Relaxed structures: VNiAg

In VNiAg, every Ag atom was replaced by Cu, Zn or Au. Each began in the structure of VNiAg, and the atoms and the lattice relaxed within its symmetry.

VNiZn (Imm2), held on the lattice of VNiAg, spin-polarized, relaxed in PBEsol (VASP):
{"group": "Imm2", "cell": {"a": 2.66, "b": 3.613, "c": 8.212}, "sites": [["Ni", "2a", 0, 0, 0.3357], ["V", "2a", 0, 0, 0.9925], ["Zn", "2a", 0, 0, 0.6717]]}
